Relaxed structures: InGaSeTe

Biaxial strain was applied to InGaSeTe in the (0001) plane. Positive strain is tensile. Indices refer to the conventional cell of the ordered crystal (R3m). The atoms and the rest of the lattice relaxed, so that the only stress is the imposed one.

InGaSeTe (R3m), relaxed in PBE+D3(BJ) (VASP):
{"group": "R3m", "cell": {"a": 4.051, "c": 25.02}, "sites": [["Ga", "3a", 0, 0, 0.999], ["In", "3a", 0, 0, 0.1037], ["Se", "3a", 0, 0, 0.6231], ["Te", "3a", 0, 0, 0.8318]]}

InGaSeTe (R3m), -1% biaxial strain in the (0001) plane, relaxed in PBE+D3(BJ) (VASP):
{"group": "R3m", "cell": {"a": 4.01, "c": 25.213}, "sites": [["Ga", "3a", 0, 0, 0.9994], ["In", "3a", 0, 0, 0.1033], ["Se", "3a", 0, 0, 0.6231], ["Te", "3a", 0, 0, 0.8319]]}

InGaSeTe (R3m), -2% biaxial strain in the (0001) plane, relaxed in PBE+D3(BJ) (VASP):
{"group": "R3m", "cell": {"a": 3.97, "c": 25.406}, "sites": [["Ga", "3a", 0, 0, 0.9999], ["In", "3a", 0, 0, 0.1028], ["Se", "3a", 0, 0, 0.6231], ["Te", "3a", 0, 0, 0.8319]]}

InGaSeTe (R3m), -3% biaxial strain in the (0001) plane, relaxed in PBE+D3(BJ) (VASP):
{"group": "R3m", "cell": {"a": 3.929, "c": 25.592}, "sites": [["Ga", "3a", 0, 0, 0.0003], ["In", "3a", 0, 0, 0.1024], ["Se", "3a", 0, 0, 0.6231], ["Te", "3a", 0, 0, 0.8319]]}

InGaSeTe (R3m), -3% biaxial strain in the (0001) plane, other dimensions held, relaxed in PBE+D3(BJ) (VASP):
{"group": "R3m", "cell": {"a": 3.929, "c": 25.02}, "sites": [["Ga", "3a", 0, 0, 0.9993], ["In", "3a", 0, 0, 0.1032], ["Se", "3a", 0, 0, 0.6215], ["Te", "3a", 0, 0, 0.8338]]}
